Relaxed structures: LiBiBr4

Sheets with different numbers of (100) layers were taken from layered LiBiBr4, stacked as in the bulk. Indices refer to the conventional cell of the ordered crystal (C2/m). On the hexagonal axes of the simpler crystal in which Li and Bi aren't told apart, (100) is of the type {0001}. Each sheet stands free in vacuum, and its atoms and in-plane lattice relaxed.

A sheet of LiBiBr4 (C2/m), 1 layer, relaxed in PBE+D3(BJ) (VASP):
6
Lattice="4.0502 0 0 0 6.935 0 0 0 16.366" pbc="T T F"
Br 2.025 1.206 6.48
Br 0 4.537 6.666
Bi 0 0 8.183
Li 2.025 3.468 8.183
Br 0 2.398 9.7
Br 2.025 5.729 9.886

A sheet of LiBiBr4 (C2/m), 2 layers, relaxed in PBE+D3(BJ) (VASP):
12
Lattice="4.0494 0 0 0 6.9311 0 0 0 22.7087" pbc="T T F"
Br 2.025 1.22 6.465
Br 0 4.535 6.656
Bi 0 0.006 8.161
Li 2.025 3.469 8.185
Br 0 2.398 9.694
Br 2.025 5.722 9.852
Br 0 0.223 12.856
Br 2.025 3.547 13.015
Li 0 2.476 14.524
Bi 2.025 5.939 14.547
Br 2.025 1.41 16.052
Br 0 4.725 16.244
